Relaxed structures: RbMnO4

In RbMnO4, one Mn atom in 4 was replaced by Tc or Re. All runs used one cell of 24 atoms, in which the atoms and the lattice relaxed.

RbMnO4 (Pnma), relaxed in HSE06 (our DFT code):
{"group": "Pnma", "cell": {"a": 9.625, "b": 5.894, "c": 7.759}, "sites": [["Mn", "4c", 0.055, 0.25, 0.6976], ["O", "4c", 0.0991, 0.75, 0.3709], ["O", "4c", 0.1602, 0.25, 0.5419], ["O", "8d", 0.0799, 0.0308, 0.8119], ["Rb", "4c", 0.1856, 0.25, 0.1543]]}

RbMnO4 (Pnma), relaxed in PBEsol (our DFT code):
{"group": "Pnma", "cell": {"a": 9.493, "b": 5.677, "c": 7.621}, "sites": [["Mn", "4c", 0.054, 0.25, 0.7018], ["O", "4c", 0.1055, 0.75, 0.365], ["O", "4c", 0.16, 0.25, 0.5391], ["O", "8d", 0.0812, 0.0199, 0.8192], ["Rb", "4c", 0.1865, 0.25, 0.1536]]}

RbMnO4 (Pnma), relaxed in r2SCAN (our DFT code):
{"group": "Pnma", "cell": {"a": 9.531, "b": 5.647, "c": 7.628}, "sites": [["Mn", "4c", 0.054, 0.25, 0.7027], ["O", "4c", 0.1044, 0.75, 0.3638], ["O", "4c", 0.1597, 0.25, 0.541], ["O", "8d", 0.081, 0.0197, 0.8197], ["Rb", "4c", 0.1871, 0.25, 0.1543]]}

RbMnO4 (Pnma), relaxed in r2SCAN+rVV10 (our DFT code):
{"group": "Pnma", "cell": {"a": 9.448, "b": 5.513, "c": 7.522}, "sites": [["Mn", "4c", 0.0521, 0.25, 0.7056], ["O", "4c", 0.1087, 0.75, 0.3582], ["O", "4c", 0.1569, 0.25, 0.5397], ["O", "8d", 0.0808, 0.0144, 0.8238], ["Rb", "4c", 0.1887, 0.25, 0.154]]}

RbMnO4 (Pnma), relaxed in r2SCAN-L (VASP):
{"group": "Pnma", "cell": {"a": 9.536, "b": 5.611, "c": 7.589}, "sites": [["Mn", "4c", 0.0576, 0.25, 0.7012], ["O", "4c", 0.1009, 0.75, 0.372], ["O", "4c", 0.1685, 0.25, 0.5413], ["O", "8d", 0.0822, 0.016, 0.8212], ["Rb", "4c", 0.1855, 0.25, 0.1554]]}

RbMnO4 (Pnma), relaxed in LDA (SIESTA):
{"group": "Pnma", "cell": {"a": 9.272, "b": 5.296, "c": 7.35}, "sites": [["Mn", "4c", 0.0429, 0.25, 0.7113], ["O", "4c", 0.1252, 0.75, 0.3375], ["O", "4c", 0.1399, 0.25, 0.5316], ["O", "8d", 0.079, 0.0047, 0.8301], ["Rb", "4c", 0.1941, 0.25, 0.1497]]}

Tc substituting for Mn in RbMnO4 (Pnma), 1 in 4, relaxed in HSE06 (our DFT code):
24
Lattice="0 6.0466 0 -0.0061 0 7.8079 9.5615 0 -0.0078" pbc="T T T"
O 3.178 4.535 0.33
O 5.695 4.535 0.907
Rb 1.781 1.512 1.236
O 8.798 3.242 1.519
Mn 4.235 4.535 1.498
O 8.798 5.828 1.519
O 4.029 3.243 2.394
Mn 8.965 4.535 2.421
O 4.029 5.827 2.394
Rb 6.509 1.512 2.668
O 0.837 4.535 3.086
O 7.862 4.535 3.547
O 1.752 1.512 4.159
O 8.581 1.512 4.706
Rb 3.077 4.535 5.103
O 5.53 0.219 5.394
Tc 0.576 1.512 5.381
O 5.53 2.804 5.394
Mn 5.327 1.512 6.287
O 0.769 0.127 6.352
O 0.769 2.896 6.352
Rb 7.781 4.535 6.619
O 3.866 1.512 6.88
O 6.389 1.512 7.454

Tc substituting for Mn in RbMnO4 (Pnma), 1 in 4, relaxed in PBEsol (our DFT code):
24
Lattice="0 5.8371 0 0.0008 0 7.6698 9.4437 0 0.0008" pbc="T T T"
O 3.136 4.378 0.298
O 5.681 4.378 0.922
Rb 1.765 1.459 1.206
O 8.684 3.07 1.457
Mn 4.192 4.378 1.496
O 8.684 5.685 1.457
O 3.968 3.071 2.4
Mn 8.841 4.378 2.373
O 3.968 5.685 2.4
Rb 6.439 1.459 2.631
O 0.84 4.378 3.06
O 7.703 4.378 3.495
O 1.769 1.459 4.071
O 8.449 1.459 4.663
Rb 3.05 4.378 5.007
O 5.493 0.152 5.249
O 5.493 2.767 5.249
Tc 0.589 1.459 5.315
Mn 5.259 1.459 6.148
O 0.793 0.063 6.296
O 0.793 2.856 6.296
Rb 7.688 4.378 6.501
O 3.759 1.459 6.699
O 6.3 1.459 7.36

Tc substituting for Mn in RbMnO4 (Pnma), 1 in 4, relaxed in r2SCAN (our DFT code):
24
Lattice="0 5.7883 0 0.0021 0 7.6615 9.4943 0 0.0023" pbc="T T T"
O 3.119 4.341 0.33
O 5.672 4.341 0.906
Rb 1.772 1.447 1.216
O 8.729 3.039 1.446
O 8.729 5.643 1.446
Mn 4.196 4.341 1.503
O 3.987 3.04 2.409
Mn 8.876 4.341 2.362
O 3.987 5.642 2.409
Rb 6.474 1.447 2.612
O 0.813 4.341 3.062
O 7.725 4.341 3.463
O 1.803 1.447 4.097
O 8.522 1.447 4.646
Rb 3.063 4.341 5.019
O 5.523 0.145 5.232
O 5.523 2.749 5.232
Tc 0.601 1.447 5.317
Mn 5.311 1.447 6.135
O 0.795 0.056 6.301
O 0.795 2.838 6.301
Rb 7.726 4.341 6.483
O 3.829 1.447 6.722
O 6.384 1.447 7.314

Tc substituting for Mn in RbMnO4 (Pnma), 1 in 4, relaxed in r2SCAN+rVV10 (our DFT code):
24
Lattice="0 5.6754 0 -0.0028 0 7.5199 9.3861 0 -0.0036" pbc="T T T"
O 2.953 4.257 0.365
O 5.539 4.257 0.794
Rb 1.737 1.419 1.209
O 8.628 2.957 1.397
O 8.628 5.556 1.397
Mn 4.097 4.257 1.472
Mn 8.733 4.257 2.322
O 3.935 2.958 2.389
O 3.935 5.555 2.389
Rb 6.383 1.419 2.52
O 0.741 4.257 3.102
O 7.523 4.257 3.358
O 1.875 1.419 4.05
O 8.458 1.419 4.484
Rb 3.042 4.257 4.957
O 5.473 0.12 5.1
O 5.473 2.718 5.1
Tc 0.621 1.419 5.216
Mn 5.305 1.419 6.013
O 0.785 0.033 6.211
O 0.785 2.805 6.211
Rb 7.649 4.257 6.333
O 3.856 1.419 6.678
O 6.443 1.419 7.13

Tc substituting for Mn in RbMnO4 (Pnma), 1 in 4, relaxed in r2SCAN-L (VASP):
24
Lattice="0 5.768 0 -0.0026 0 7.6212 9.452 0 -0.0034" pbc="T T T"
O 3.038 4.326 0.334
O 5.629 4.326 0.873
Rb 1.753 1.442 1.21
O 8.689 3.011 1.414
O 8.689 5.641 1.414
Mn 4.147 4.326 1.5
Mn 8.837 4.326 2.341
O 3.952 3.012 2.419
O 3.952 5.64 2.419
Rb 6.436 1.442 2.581
O 0.83 4.326 3.059
O 7.669 4.326 3.45
O 1.822 1.442 4.077
O 8.484 1.442 4.591
Rb 3.049 4.326 5.006
O 5.507 0.128 5.182
O 5.507 2.756 5.182
Tc 0.602 1.442 5.285
Mn 5.305 1.442 6.098
O 0.788 0.048 6.274
O 0.788 2.836 6.274
Rb 7.696 4.326 6.443
O 3.816 1.442 6.715
O 6.409 1.442 7.272

Tc substituting for Mn in RbMnO4 (Pnma), 1 in 4, relaxed in LDA (SIESTA):
24
Lattice="0 5.4424 0 0.003 0 7.3529 9.236 0 0.0036" pbc="T T T"
O 2.98 4.082 0.329
O 5.557 4.082 0.888
Rb 1.738 1.361 1.169
O 8.495 2.78 1.314
O 8.495 5.383 1.314
Mn 4.077 4.082 1.49
Mn 8.626 4.082 2.24
O 3.87 2.782 2.402
O 3.87 5.382 2.402
Rb 6.309 1.361 2.474
O 0.811 4.082 2.972
O 7.441 4.082 3.311
O 1.799 1.361 3.925
O 8.229 1.361 4.493
Rb 2.981 4.082 4.842
O 5.4 0.06 4.922
O 5.4 2.661 4.922
Tc 0.584 1.361 5.142
Mn 5.18 1.361 5.829
O 0.788 2.747 6.138
O 0.788 5.416 6.138
Rb 7.507 4.082 6.205
O 3.687 1.361 6.404
O 6.259 1.361 7.01

Re substituting for Mn in RbMnO4 (Pnma), 1 in 4, relaxed in HSE06 (our DFT code):
24
Lattice="0 6.0971 0 -0.009 0 7.822 9.5234 0 -0.0114" pbc="T T T"
O 3.119 4.573 0.337
O 5.647 4.573 0.853
Rb 1.777 1.524 1.241
O 8.771 3.28 1.545
Mn 4.203 4.573 1.48
O 8.771 5.866 1.545
O 4.017 3.28 2.38
O 4.017 5.865 2.38
Mn 8.899 4.573 2.453
Rb 6.467 1.524 2.665
O 0.777 4.573 3.188
O 7.747 4.573 3.529
O 1.803 1.524 4.149
O 8.551 1.524 4.65
Rb 3.09 4.573 5.115
O 5.514 0.231 5.413
Re 0.591 1.524 5.365
O 5.514 2.817 5.413
Mn 5.324 1.524 6.309
O 0.768 0.125 6.352
O 0.768 2.924 6.352
Rb 7.765 4.573 6.632
O 3.871 1.524 6.923
O 6.402 1.524 7.46

Re substituting for Mn in RbMnO4 (Pnma), 1 in 4, relaxed in PBEsol (our DFT code):
24
Lattice="0 5.8788 0 -0.0038 0 7.6768 9.4266 0 -0.005" pbc="T T T"
O 3.096 4.409 0.301
O 5.653 4.409 0.871
Rb 1.77 1.47 1.205
O 8.683 3.101 1.483
Mn 4.176 4.409 1.477
O 8.683 5.717 1.483
O 3.969 3.102 2.385
Mn 8.791 4.409 2.407
O 3.969 5.716 2.385
Rb 6.417 1.47 2.619
O 0.766 4.409 3.181
O 7.595 4.409 3.465
O 1.813 1.47 4.057
O 8.438 1.47 4.61
Rb 3.065 4.409 5.011
O 5.485 0.162 5.253
Re 0.602 1.47 5.295
O 5.485 2.777 5.253
Mn 5.262 1.47 6.155
O 0.792 0.062 6.292
O 0.792 2.877 6.292
Rb 7.684 4.409 6.499
O 3.769 1.47 6.726
O 6.32 1.47 7.353

Re substituting for Mn in RbMnO4 (Pnma), 1 in 4, relaxed in r2SCAN (our DFT code):
24
Lattice="0 5.8259 0 -0.0019 0 7.6661 9.479 0 -0.0026" pbc="T T T"
O 3.094 4.369 0.327
O 5.652 4.369 0.872
Rb 1.772 1.456 1.216
O 8.718 3.067 1.467
Mn 4.183 4.369 1.487
O 8.718 5.671 1.467
O 3.985 3.068 2.395
Mn 8.834 4.369 2.387
O 3.985 5.67 2.395
Rb 6.451 1.456 2.603
O 0.761 4.369 3.145
O 7.648 4.369 3.45
O 1.84 1.456 4.083
O 8.51 1.456 4.597
Rb 3.077 4.369 5.019
O 5.517 0.155 5.239
O 5.517 2.758 5.239
Re 0.611 1.456 5.298
Mn 5.313 1.456 6.143
O 0.793 0.055 6.296
O 0.793 2.858 6.296
Rb 7.719 4.369 6.486
O 3.836 1.456 6.744
O 6.397 1.456 7.312

Re substituting for Mn in RbMnO4 (Pnma), 1 in 4, relaxed in r2SCAN+rVV10 (our DFT code):
24
Lattice="0 5.7097 0 -0.0092 0 7.521 9.3651 0 -0.0115" pbc="T T T"
O 2.92 4.282 0.369
O 5.511 4.282 0.756
Rb 1.737 1.427 1.207
O 8.617 2.984 1.412
O 8.617 5.581 1.412
Mn 4.081 4.282 1.458
Mn 8.692 4.282 2.339
O 3.932 2.984 2.377
O 3.932 5.58 2.377
Rb 6.358 1.427 2.503
O 0.696 4.282 3.175
O 7.451 4.282 3.337
O 1.897 1.427 4.035
O 8.428 1.427 4.441
Rb 3.049 4.282 4.959
O 5.461 0.129 5.097
O 5.461 2.726 5.097
Re 0.621 1.427 5.2
Mn 5.303 1.427 6.012
O 0.778 0.032 6.207
O 0.778 2.823 6.207
Rb 7.634 4.282 6.327
O 3.86 1.427 6.691
O 6.453 1.427 7.117

Re substituting for Mn in RbMnO4 (Pnma), 1 in 4, relaxed in r2SCAN-L (VASP):
24
Lattice="0 5.8148 0 -0.005 0 7.6219 9.4217 0 -0.0064" pbc="T T T"
O 2.99 4.361 0.331
O 5.593 4.361 0.799
Rb 1.751 1.454 1.214
O 8.665 3.047 1.444
O 8.665 5.676 1.444
Mn 4.129 4.361 1.467
O 3.955 3.048 2.391
Mn 8.751 4.361 2.379
O 3.955 5.675 2.391
Rb 6.4 1.454 2.565
O 0.722 4.361 3.199
O 7.513 4.361 3.408
O 1.898 1.454 4.066
O 8.463 1.454 4.525
Rb 3.069 4.361 4.998
O 5.492 0.14 5.189
O 5.492 2.768 5.189
Re 0.626 1.454 5.267
Mn 5.311 1.454 6.109
O 0.795 0.038 6.282
O 0.795 2.87 6.282
Rb 7.688 4.361 6.426
O 3.838 1.454 6.762
O 6.445 1.454 7.255

Re substituting for Mn in RbMnO4 (Pnma), 1 in 4, relaxed in LDA (SIESTA):
24
Lattice="0 5.4838 0 -0.0103 0 7.3293 9.2388 0 -0.0126" pbc="T T T"
O 2.903 4.113 0.339
O 5.5 4.113 0.782
Rb 1.738 1.371 1.158
O 8.517 2.812 1.346
O 8.517 5.414 1.346
Mn 4.05 4.113 1.451
Mn 8.572 4.113 2.279
Rb 6.285 1.371 2.417
O 3.879 2.813 2.371
O 3.879 5.412 2.371
O 0.681 4.113 3.158
O 7.299 4.113 3.244
O 1.864 1.371 3.896
O 8.249 1.371 4.377
Rb 3.01 4.113 4.837
O 5.404 0.07 4.895
O 5.404 2.672 4.895
Re 0.6 1.371 5.084
Mn 5.217 1.371 5.808
O 0.783 2.763 6.101
O 0.783 5.463 6.101
Rb 7.52 4.113 6.159
O 3.747 1.371 6.44
O 6.342 1.371 6.946
